CaBi2TiO6 (R32)

This crystal was built from SrAl2TiO6 (R32; itself made from LaAlO3 by substitution) by replacing Al by La, then replacing La by Bi, then replacing Sr by Ca.

The geometry is from r2SCAN (VASP, 520 eV cutoff) under symmetry constraints. Single-point runs followed with revPBE (GPAW). Values from PBEsol (VASP) and the machine-learned potential SevenNet-0 follow a separate relaxation.

Computing times, on virtual CPUs of a shared server
Method | k-points | One run
r2SCAN (VASP) | 5×5×5 | not given
r2SCAN (GPAW) | 5×5×5 | 7.1 min on 2 CPUs
PBEsol (VASP) | 5×5×5 | not given
revPBE (GPAW) | 5×5×5 | 4.3 min on 2 CPUs
LAK (VASP) | 5×5×5 | not given
SevenNet-0 | n/a | under 1 s on 1 CPU
One run is the wall time to compute the 10-atom cell from scratch, at fixed geometry with those k-points, plus any analysis of its bands, orbitals and charges, which differs between methods.

A machine-learned potential finds that this structure, once disturbed, distorts and gains at least 174 meV per atom. Spin-orbit coupling is left out of the properties listed below, though the crystal holds Bi.

The crystal is trigonal, R32 (No. 155, hexagonal axes), with a = 5.968 Å, c = 15.562 Å. Its sites are O 9d (0, 0.3747, 0), 9e (0, 0.7007, 1/2); Bi 6c (0, 0, 0.2561); Ti 3b (0, 0, 1/2); Ca 3a (0, 0, 0). Ca has 3 O at 2.24 Å; Ti has 3 O at 1.79 Å; Bi has 6 O at 2.23 to 2.52 Å.

Property | r2SCAN | PBEsol | SevenNet-0 | revPBE
Band gap (eV) | 0.81 | 0.52 | n/a | 0.68
Formation energy (eV/atom) | −2.047 | −1.960 | −1.967 | n/a
Volume per atom (Å³) | 16.00 | 15.77 | 16.13 | n/a
Harmonic-mean electron mass (m_e) | 0.977 | 0.873 | n/a | n/a
Harmonic-mean hole mass (m_e) | 0.57 | 0.55 | n/a | n/a

In r2SCAN the gap is direct; the valence edge is mainly O p and Bi s; the conduction edge is mainly Ti d.

At 0 K, SevenNet-0 finds it unstable, with imaginary vibration at the zone centre (down to 236i cm⁻¹).